Relaxed structures: GeSb2STe3

In GeSb2STe3, one S atom in 4 was replaced by P, Cl or I. All runs used one cell of 28 atoms, in which the atoms and the lattice relaxed.

P substituting for S in GeSb2STe3 (R3m), 1 in 4, relaxed in rev-vdW-DF2 (VASP):
{"group": "R3m", "cell": {"a": 8.298, "c": 40.175}, "sites": [["Ge", "3a", 0, 0, 0.0767], ["Ge", "9b", 0.1689, 0.3377, 0.4101], ["P", "3a", 0, 0, 0.788], ["S", "9b", 0.1677, 0.3355, 0.1228], ["Sb", "3a", 0, 0, 0.4915], ["Sb", "3a", 0, 0, 0.9291], ["Sb", "9b", 0.0032, 0.5016, 0.9255], ["Sb", "9b", 0.0085, 0.5042, 0.4891], ["Te", "3a", 0, 0, 0.2088], ["Te", "3a", 0, 0, 0.3736], ["Te", "3a", 0, 0, 0.637], ["Te", "9b", 0.0001, 0.5, 0.3729], ["Te", "9b", 0.1679, 0.3358, 0.54], ["Te", "9b", 0.1688, 0.3376, 0.9713]]}

P substituting for S in GeSb2STe3 (R3m), 1 in 4, relaxed in LDA (CP2K):
{"group": "R3m", "cell": {"a": 8.192, "c": 39.339}, "sites": [["Ge", "3a", 0, 0, 0.9223], ["Ge", "9b", 0.0041, 0.502, 0.9225], ["P", "3a", 0, 0, 0.213], ["S", "9b", 0.002, 0.501, 0.2121], ["Sb", "3a", 0, 0, 0.071], ["Sb", "3a", 0, 0, 0.5093], ["Sb", "9b", 0.1683, 0.3367, 0.4074], ["Sb", "9b", 0.171, 0.342, 0.8446], ["Te", "3a", 0, 0, 0.3622], ["Te", "3a", 0, 0, 0.626], ["Te", "3a", 0, 0, 0.7916], ["Te", "9b", 0.0003, 0.5001, 0.6265], ["Te", "9b", 0.0018, 0.5009, 0.7938], ["Te", "9b", 0.0036, 0.5018, 0.3613]]}

Cl substituting for S in GeSb2STe3 (R3m), 1 in 4, relaxed in rev-vdW-DF2 (VASP):
{"group": "R3m", "cell": {"a": 8.474, "c": 39.573}, "sites": [["Cl", "3a", 0, 0, 0.7874], ["Ge", "3a", 0, 0, 0.0767], ["Ge", "9b", 0.0059, 0.503, 0.0752], ["S", "9b", 0.0083, 0.5041, 0.7906], ["Sb", "3a", 0, 0, 0.4893], ["Sb", "3a", 0, 0, 0.9251], ["Sb", "9b", 0.1696, 0.3392, 0.262], ["Sb", "9b", 0.174, 0.3479, 0.8251], ["Te", "3a", 0, 0, 0.2054], ["Te", "3a", 0, 0, 0.3707], ["Te", "3a", 0, 0, 0.6394], ["Te", "9b", 0.0044, 0.5022, 0.2061], ["Te", "9b", 0.0045, 0.5022, 0.6371], ["Te", "9b", 0.1672, 0.3343, 0.7059]]}

Cl substituting for S in GeSb2STe3 (R3m), 1 in 4, relaxed in LDA (CP2K):
{"group": "R3m", "cell": {"a": 8.356, "c": 38.643}, "sites": [["Cl", "3a", 0, 0, 0.2143], ["Ge", "3a", 0, 0, 0.9221], ["Ge", "9b", 0.1699, 0.3398, 0.2569], ["S", "9b", 0.1705, 0.341, 0.5447], ["Sb", "3a", 0, 0, 0.0745], ["Sb", "3a", 0, 0, 0.5115], ["Sb", "9b", 0.0054, 0.5027, 0.0711], ["Sb", "9b", 0.0133, 0.5067, 0.5089], ["Te", "3a", 0, 0, 0.3597], ["Te", "3a", 0, 0, 0.6285], ["Te", "3a", 0, 0, 0.7949], ["Te", "9b", 0.0011, 0.5006, 0.6268], ["Te", "9b", 0.1686, 0.3372, 0.6953], ["Te", "9b", 0.1687, 0.3374, 0.1277]]}

I substituting for S in GeSb2STe3 (R3m), 1 in 4, relaxed in rev-vdW-DF2 (VASP):
{"group": "R3m", "cell": {"a": 8.503, "c": 40.104}, "sites": [["Ge", "3a", 0, 0, 0.9226], ["Ge", "9b", 0.1734, 0.3467, 0.2613], ["I", "3a", 0, 0, 0.2146], ["S", "9b", 0.1741, 0.3482, 0.541], ["Sb", "3a", 0, 0, 0.0765], ["Sb", "3a", 0, 0, 0.5109], ["Sb", "9b", 0.0089, 0.5045, 0.0713], ["Sb", "9b", 0.0249, 0.5125, 0.505], ["Te", "3a", 0, 0, 0.36], ["Te", "3a", 0, 0, 0.634], ["Te", "3a", 0, 0, 0.7891], ["Te", "9b", 0.0042, 0.5021, 0.6279], ["Te", "9b", 0.1695, 0.339, 0.6977], ["Te", "9b", 0.1708, 0.3416, 0.1267]]}

I substituting for S in GeSb2STe3 (R3m), 1 in 4, relaxed in LDA (CP2K):
{"group": "R3m", "cell": {"a": 8.395, "c": 39.083}, "sites": [["Ge", "3a", 0, 0, 0.9216], ["Ge", "9b", 0.1741, 0.3481, 0.2601], ["I", "3a", 0, 0, 0.2153], ["S", "9b", 0.1727, 0.3455, 0.5434], ["Sb", "3a", 0, 0, 0.0766], ["Sb", "3a", 0, 0, 0.513], ["Sb", "9b", 0.0081, 0.5041, 0.0706], ["Sb", "9b", 0.0239, 0.5119, 0.5055], ["Te", "3a", 0, 0, 0.3589], ["Te", "3a", 0, 0, 0.6331], ["Te", "3a", 0, 0, 0.7892], ["Te", "9b", 0.0048, 0.5024, 0.6273], ["Te", "9b", 0.1698, 0.3397, 0.6966], ["Te", "9b", 0.1708, 0.3416, 0.1273]]}
